Crystal record: ZrTeFI (P1)

ZrTeFI was modelled from ZrTeHI (R3m) by replacing H by F, then rearranging the Te and I atoms into a pattern of space group P1.

We optimised the atoms and lattice with plane-wave HSE06+D3 in VASP. For comparison we relaxed it with r2SCAN+D3(BJ) (our DFT code).

Computing times, on virtual CPUs of a shared AMD EPYC server
Method | k-points | One run
HSE06+D3 (VASP) | 2×2×2 | not given
r2SCAN+D3(BJ) (our DFT code) | 4×4×4 | 2.6 min on 2 CPUs
r2SCAN+D3(BJ)-ATM+SOC (our DFT code) | 4×4×4 | 2 min on 6 CPUs
DD-r2SCANH (VASP) | 2×2×2 | not given
G0W0@PBE (VASP) | 2×2×2 | not given
One run is the wall time to compute the 16-atom cell from scratch, at fixed geometry with those k-points, plus any analysis of its bands, orbitals and charges, which differs between methods. One run of DD-r2SCANH (VASP) leaves out the run for its permittivity. Semilocal runs correct the energies, forces and stresses of HSE06+D3 (VASP) for a coarse k-mesh, and a single run's time leaves them out.

Spin-orbit coupling is left out of the properties listed below, though the crystal holds I and Te. The formation energy's elemental references include the I2 molecule. HSE06+D3 (VASP): In tests on layered crystals, this functional mostly had a layer's own lattice within 1%, but put the layers 2 to 3% too far apart. The HSE06+D3 k-mesh is coarse, which can put its gap about 0.05 eV off.

Property | Method and value
Band gap (eV) | HSE06+D3 gives 1.48, r2SCAN+D3(BJ) gives 0.99
Formation energy (eV/atom) | r2SCAN+D3(BJ) gives −1.939
Volume per atom (Å³) | HSE06+D3 gives 25.43, r2SCAN+D3(BJ) gives 25.28

In HSE06+D3 the conduction edge is mainly Zr d.

At 0 K, rVV10 in our DFT code finds no imaginary vibration at the zone centre. In HSE06+D3 another ordering, of space group R3m, lies 11 meV/atom lower.

Triclinic, P1 (No. 1), with a = 7.866 Å, b = 7.888 Å, c = 8.822 Å, α = 90.2°, β = 116.4°, γ = 119.9°
F (0.322, 0.149, 0.994), (0.854, 0.671, 0.005), (0.307, 0.664, 0.983), (0.833, 0.171, 0.994)
Zr (0.994, 0.999, 0.002), (0.499, 0.504, 0.994), (0.994, 0.493, 0.994), (0.497, 0.994, 0.986)
Te (0.333, 0.419, 0.248), (0.832, 0.917, 0.252), (0.495, 0.249, 0.740), (0.494, 0.745, 0.737)
I (0.350, 0.924, 0.272), (0.843, 0.423, 0.267), (0.975, 0.740, 0.717), (0.984, 0.241, 0.722)